Ba2Cu2BiSb (P-4m2)

This crystal was built from CaCuBi (F-43m) by making a 2 + 2 superlattice of Bi and Sb (001) planes, then replacing Ca by Ba.

Method
Structure relaxed by r2SCAN in a DFT program. Relaxed separately: the hybrid HSE06, PBEsol and r2SCAN+SOC.

Computing times, on virtual CPUs of a shared AMD EPYC server
Method | k-points | One run
r2SCAN | 7×7×2 | 2.5 min on 1 CPU
PBEsol | 7×7×2 | 87 s on 1 CPU
r2SCAN+SOC | 7×7×2 | 71 s on 4 CPUs
HSE06 | 7×7×2 | 75 s on 8 CPUs
HISS+SOC | 7×7×2 | 5.5 min on 16 CPUs
One run is the wall time to compute the 12-atom cell from scratch, at fixed geometry with those k-points, plus any analysis of its bands, orbitals and charges, which differs between methods.

A machine-learned potential finds that this structure, once disturbed, distorts and gains at least 70 meV per atom.

Properties
Band gap (eV): r2SCAN gives 0.13, HSE06 gives 0.35, PBEsol gives 0.00, r2SCAN+SOC gives 0.00
Formation energy (eV/atom): r2SCAN gives −0.518, HSE06 gives −0.573, PBEsol gives −0.431, r2SCAN+SOC gives −0.513
Volume per atom (Å³): r2SCAN gives 30.07, HSE06 gives 30.25, PBEsol gives 28.61, r2SCAN+SOC gives 30.10
Harmonic-mean hole mass (m_e): HSE06 gives 0.08
Highest TO phonon at Γ (cm⁻¹): HSE06 gives 121, PBEsol gives 128

The r2SCAN gap is so narrow that the bands may be crossed or inverted.

Stability
At 0 K, r2SCAN finds a vibration that is very soft or unstable.

Structure
data_Ba2Cu2BiSb
_symmetry_space_group_name_H-M 'P-4m2'
_symmetry_Int_Tables_number 115
_cell_length_a 5.034
_cell_length_b 5.034
_cell_length_c 14.237
_cell_angle_alpha 90
_cell_angle_beta 90
_cell_angle_gamma 90
loop_
_atom_site_label
_atom_site_fract_x
_atom_site_fract_y
_atom_site_fract_z
Ba1 0 0.5 0.1231
Ba2 0.5 0 0.373
Cu1 0 0 0
Cu2 0 0 0.5
Cu3 0.5 0.5 0.2447
Sb1 0.5 0 0.1244
Bi1 0 0.5 0.3744